IrCo2NiSi8 (C2/m)

This crystal was derived from RuCo2NiSi8 (C2/m; itself made from CoSi2 by substitution) by replacing Ru by Ir.

How was it computed?
Structure relaxed by r2SCAN in the program VASP. Relaxed separately: PBEsol (VASP) and the machine-learned potential MACE-MPA-0.

Computing times, on virtual CPUs of a shared Intel Xeon server
Method | k-points | One run
r2SCAN (VASP) | 9×9×5 | 4.3 min on 16 CPUs
PBEsol (VASP) | 9×9×5 | 3 min on 4 CPUs
LAK (VASP) | 9×9×5 | 10 min on 8 CPUs
MACE-MPA-0 | n/a | under 1 s on 1 CPU
One run is the wall time to compute the 12-atom cell from scratch, at fixed geometry with those k-points, plus any analysis of its bands, orbitals and charges, which differs between methods.

The properties listed below are for a state with no moment on Co or Ni. The density of states is a broadened average over interpolated bands, and can be 20% or more from the value at the Fermi level itself.

Where are the atoms?
data_IrCo2NiSi8
_symmetry_space_group_name_H-M 'C2/m'
_symmetry_Int_Tables_number 12
_cell_length_a 12.744
_cell_length_b 3.805
_cell_length_c 6.643
_cell_angle_alpha 90
_cell_angle_beta 99.54
_cell_angle_gamma 90
loop_
_atom_site_label
_atom_site_fract_x
_atom_site_fract_y
_atom_site_fract_z
Si1 0.3114 0 0.4371
Si2 0.5725 0 0.2038
Si3 0.1962 0 0.0659
Si4 0.066 0 0.6775
Co1 0.2469 0 0.7438
Ni1 0 0.5 0.5
Ir1 0 0 0

What does the calculation predict?
Formation energy (eV/atom): r2SCAN gives −0.445, PBEsol gives −0.558, MACE-MPA-0 gives −0.468
Volume per atom (Å³): r2SCAN gives 13.24, PBEsol gives 13.24, MACE-MPA-0 gives 13.70
Bulk modulus (GPa): MACE-MPA-0 gives 178
Density of states within 0.4 eV of E_F (states/eV per atom): r2SCAN gives 0.25, PBEsol gives 0.28

It has no band gap in r2SCAN.

What is known of its stability?
At 0 K, MACE-MPA-0 finds no imaginary vibration at the zone centre.